Relaxed structures: ZrPtGe2

One point defect at a time was put into ZrPtGe2: Pt-on-Ge antisite (9-fold site); Pt vacancy; Zr interstitial. The perfect cell has 32 atoms. Its lattice was held, and the atoms relaxed.

ZrPtGe2 (Pmn21), relaxed in PBEsol:
{"group": "Pmn2_1", "cell": {"a": 4.075, "b": 6.189, "c": 5.512}, "sites": [["Ge", "2a", 0, 0.1564, 0.3384], ["Ge", "2a", 0, 0.5955, 0.1432], ["Pt", "2a", 0, 0.6476, 0.679], ["Zr", "2a", 0, 0.1419, 0.8394]]}

A neutral Pt-on-Ge antisite (9-fold site) in ZrPtGe2 (Pmn21), 32-atom cell, relaxed in PBEsol:
32
Lattice="0 6.189 5.5116 0 -6.189 5.5116 8.1507 0 -5.5116" pbc="T T T"
Ge 6.236 -2.368 -1.956
Pt 8.012 2.336 -1.931
Zr 4.081 -0.834 -0.876
Ge 6.12 1.015 -0.927
Ge 4.062 -3.858 0.712
Ge 8.126 -3.749 0.774
Ge 4.1 2.44 0.774
Pt 2.038 -2.268 0.918
Pt 6.07 -2.216 0.929
Pt 6.156 3.973 0.929
Zr 6.096 -5.392 1.843
Zr 6.131 0.797 1.843
Ge 8.127 -1.087 1.891
Ge 0.032 -1.028 1.87
Ge 4.043 -1.028 1.87
Ge 4.099 5.102 1.891
Zr 2.038 0.841 1.981
Ge 2.038 -2.448 3.497
Ge 5.99 -2.368 3.556
Pt 4.214 2.336 3.58
Ge 2.038 3.635 3.622
Pt 0.031 -3.999 3.724
Pt 4.044 -3.999 3.724
Zr 8.145 -0.834 4.636
Ge 6.106 1.015 4.584
Ge 2.038 -5.191 4.74
Zr 0.144 -0.732 4.658
Zr 3.931 -0.732 4.658
Pt 2.038 1.284 4.874
Ge 0.013 2.331 6.223
Pt 2.038 -2.267 6.529
Zr 2.038 0.727 7.534

A neutral Pt vacancy in ZrPtGe2 (Pmn21), 32-atom cell, relaxed in PBEsol:
31
Lattice="0 6.189 5.5116 0 -6.189 5.5116 8.1507 0 -5.5116" pbc="T T T"
Zr 4.182 -0.834 -0.857
Ge 6.262 1.035 -0.948
Ge 4.086 -3.681 0.766
Ge 4.065 2.508 0.766
Pt 2.016 -2.191 0.894
Pt 6.134 3.998 0.894
Pt 6.119 -2.204 1.102
Zr 6.087 0.868 1.833
Zr 6.109 -5.301 1.851
Ge 4.049 -0.995 1.898
Ge 0 -0.943 1.869
Zr 2.042 0.888 1.851
Ge 4.102 5.194 1.898
Ge 2.038 -2.492 3.451
Ge 6.112 3.697 3.451
Pt 0 -4.017 3.713
Pt 4.098 -3.955 3.733
Ge 6.265 -2.606 3.668
Pt 4.053 2.234 3.733
Ge 1.886 3.583 3.668
Ge 2.092 -5.221 4.582
Zr 0 -0.967 4.643
Ge 1.889 1.035 4.564
Ge 6.058 0.968 4.582
Zr 3.968 -0.834 4.654
Ge 0 -3.689 6.241
Ge 0 2.472 6.451
Pt 2.032 -2.204 6.613
Zr 2.063 0.868 7.345
Ge 0 -0.991 7.426
Zr 0 -0.781 10.146

A neutral Zr interstitial in ZrPtGe2 (Pmn21), 32-atom cell, relaxed in PBEsol:
33
Lattice="0 6.189 5.5116 0 -6.189 5.5116 8.1507 0 -5.5116" pbc="T T T"
Ge 8.09 -1.115 -3.73
Pt 8.09 0.927 -2.369
Ge 6.037 0.768 -1.036
Zr 3.927 -0.839 -0.925
Zr 8.101 -1.345 -0.8
Ge 8.084 2.319 0.077
Pt 8.088 -4.167 0.208
Ge 4.031 -3.623 0.55
Ge 3.999 2.567 0.565
Pt 1.917 -2.298 0.871
Pt 6.073 -2.235 0.893
Pt 6.11 3.898 0.872
Zr 5.806 -5.364 1.619
Zr 2.219 0.821 1.616
Ge 8.093 -0.443 1.72
Zr 5.744 0.849 1.681
Ge 4.01 -1.163 1.827
Ge 4.017 5.026 1.828
Ge 8.085 -2.941 2.378
Zr 8.088 2.407 2.866
Ge 2.197 -2.451 3.452
Ge 5.838 3.749 3.461
Pt 4.138 -4.049 3.615
Ge 5.981 -2.41 3.599
Pt 3.89 2.153 3.599
Ge 2.035 3.781 3.61
Ge 1.922 -5.105 4.397
Ge 6.1 1.087 4.396
Zr 8.084 -0.845 4.49
Ge 1.994 0.78 4.475
Zr 4.095 -0.839 4.586
Pt 1.955 -2.241 6.417
Zr 2.29 0.853 7.197
